Relaxed structures: PtPd

In PtPd, every Pt atom was replaced by Ag or Au. Each began in the structure of PtPd, and the atoms and the lattice relaxed within its symmetry.

PtPd (I41/amd), relaxed in r2SCAN (our DFT code):
{"group": "I4_1/amd", "origin": 2, "cell": {"a": 3.939, "c": 7.765}, "sites": [["Pd", "4b", 0, 0.25, 0.375], ["Pt", "4a", 0, 0.25, 0.875]]}

PtPd (I41/amd), relaxed in PBEsol (our DFT code):
{"group": "I4_1/amd", "origin": 2, "cell": {"a": 3.905, "c": 7.735}, "sites": [["Pd", "4b", 0, 0.25, 0.375], ["Pt", "4a", 0, 0.25, 0.875]]}

PtPd (I41/amd), relaxed in LDA (VASP):
{"group": "I4_1/amd", "origin": 2, "cell": {"a": 3.88, "c": 7.695}, "sites": [["Pd", "4b", 0, 0.25, 0.375], ["Pt", "4a", 0, 0.25, 0.875]]}

PtPd (I41/amd), relaxed in LAK (VASP):
{"group": "I4_1/amd", "origin": 2, "cell": {"a": 4.039, "c": 7.902}, "sites": [["Pd", "4b", 0, 0.25, 0.375], ["Pt", "4a", 0, 0.25, 0.875]]}

PtPd (I41/amd), relaxed in TM (VASP):
{"group": "I4_1/amd", "origin": 2, "cell": {"a": 3.913, "c": 7.747}, "sites": [["Pd", "4b", 0, 0.25, 0.375], ["Pt", "4a", 0, 0.25, 0.875]]}

PtPd (I41/amd), relaxed in WC (SIESTA):
{"group": "I4_1/amd", "origin": 2, "cell": {"a": 3.912, "c": 7.746}, "sites": [["Pd", "4b", 0, 0.25, 0.375], ["Pt", "4a", 0, 0.25, 0.875]]}

AgPd (I41/amd), relaxed in r2SCAN (our DFT code):
{"group": "I4_1/amd", "origin": 2, "cell": {"a": 4.006, "c": 7.975}, "sites": [["Ag", "4a", 0, 0.25, 0.875], ["Pd", "4b", 0, 0.25, 0.375]]}

AgPd (I41/amd), relaxed in PBEsol (our DFT code):
{"group": "I4_1/amd", "origin": 2, "cell": {"a": 3.967, "c": 7.888}, "sites": [["Ag", "4a", 0, 0.25, 0.875], ["Pd", "4b", 0, 0.25, 0.375]]}

AgPd (I41/amd), relaxed in LDA (VASP):
{"group": "I4_1/amd", "origin": 2, "cell": {"a": 3.926, "c": 7.812}, "sites": [["Ag", "4a", 0, 0.25, 0.875], ["Pd", "4b", 0, 0.25, 0.375]]}

AgPd (I41/amd), relaxed in LAK (VASP):
{"group": "I4_1/amd", "origin": 2, "cell": {"a": 4.141, "c": 8.269}, "sites": [["Ag", "4a", 0, 0.25, 0.875], ["Pd", "4b", 0, 0.25, 0.375]]}

AgPd (I41/amd), relaxed in TM (VASP):
{"group": "I4_1/amd", "origin": 2, "cell": {"a": 3.98, "c": 7.917}, "sites": [["Ag", "4a", 0, 0.25, 0.875], ["Pd", "4b", 0, 0.25, 0.375]]}

AgPd (I41/amd), relaxed in WC (SIESTA):
{"group": "I4_1/amd", "origin": 2, "cell": {"a": 3.986, "c": 7.902}, "sites": [["Ag", "4a", 0, 0.25, 0.875], ["Pd", "4b", 0, 0.25, 0.375]]}

AuPd (I41/amd), relaxed in r2SCAN (our DFT code):
{"group": "I4_1/amd", "origin": 2, "cell": {"a": 4.01, "c": 8.05}, "sites": [["Au", "4a", 0, 0.25, 0.875], ["Pd", "4b", 0, 0.25, 0.375]]}

AuPd (I41/amd), relaxed in PBEsol (our DFT code):
{"group": "I4_1/amd", "origin": 2, "cell": {"a": 3.973, "c": 7.972}, "sites": [["Au", "4a", 0, 0.25, 0.875], ["Pd", "4b", 0, 0.25, 0.375]]}

AuPd (I41/amd), relaxed in LDA (VASP):
{"group": "I4_1/amd", "origin": 2, "cell": {"a": 3.945, "c": 7.905}, "sites": [["Au", "4a", 0, 0.25, 0.875], ["Pd", "4b", 0, 0.25, 0.375]]}

AuPd (I41/amd), relaxed in LAK (VASP):
{"group": "I4_1/amd", "origin": 2, "cell": {"a": 4.129, "c": 8.316}, "sites": [["Au", "4a", 0, 0.25, 0.875], ["Pd", "4b", 0, 0.25, 0.375]]}

AuPd (I41/amd), relaxed in TM (VASP):
{"group": "I4_1/amd", "origin": 2, "cell": {"a": 3.986, "c": 7.989}, "sites": [["Au", "4a", 0, 0.25, 0.875], ["Pd", "4b", 0, 0.25, 0.375]]}

AuPd (I41/amd), relaxed in WC (SIESTA):
{"group": "I4_1/amd", "origin": 2, "cell": {"a": 3.978, "c": 8.059}, "sites": [["Au", "4a", 0, 0.25, 0.875], ["Pd", "4b", 0, 0.25, 0.375]]}

AuPd (I41/amd), held on the lattice of PtPd, relaxed in r2SCAN (our DFT code):
{"group": "I4_1/amd", "origin": 2, "cell": {"a": 3.939, "c": 7.764}, "sites": [["Au", "4a", 0, 0.25, 0.875], ["Pd", "4b", 0, 0.25, 0.375]]}

AuPd (I41/amd), held on the lattice of PtPd, relaxed in PBEsol (our DFT code):
{"group": "I4_1/amd", "origin": 2, "cell": {"a": 3.905, "c": 7.735}, "sites": [["Au", "4a", 0, 0.25, 0.875], ["Pd", "4b", 0, 0.25, 0.375]]}

AuPd (I41/amd), held on the lattice of PtPd, relaxed in LDA (VASP):
{"group": "I4_1/amd", "origin": 2, "cell": {"a": 3.88, "c": 7.695}, "sites": [["Au", "4a", 0, 0.25, 0.875], ["Pd", "4b", 0, 0.25, 0.375]]}

AuPd (I41/amd), held on the lattice of PtPd, relaxed in LAK (VASP):
{"group": "I4_1/amd", "origin": 2, "cell": {"a": 4.039, "c": 7.902}, "sites": [["Au", "4a", 0, 0.25, 0.875], ["Pd", "4b", 0, 0.25, 0.375]]}

AuPd (I41/amd), held on the lattice of PtPd, relaxed in TM (VASP):
{"group": "I4_1/amd", "origin": 2, "cell": {"a": 3.913, "c": 7.747}, "sites": [["Au", "4a", 0, 0.25, 0.875], ["Pd", "4b", 0, 0.25, 0.375]]}

AuPd (I41/amd), held on the lattice of PtPd, relaxed in WC (SIESTA):
{"group": "I4_1/amd", "origin": 2, "cell": {"a": 3.912, "c": 7.746}, "sites": [["Au", "4a", 0, 0.25, 0.875], ["Pd", "4b", 0, 0.25, 0.375]]}
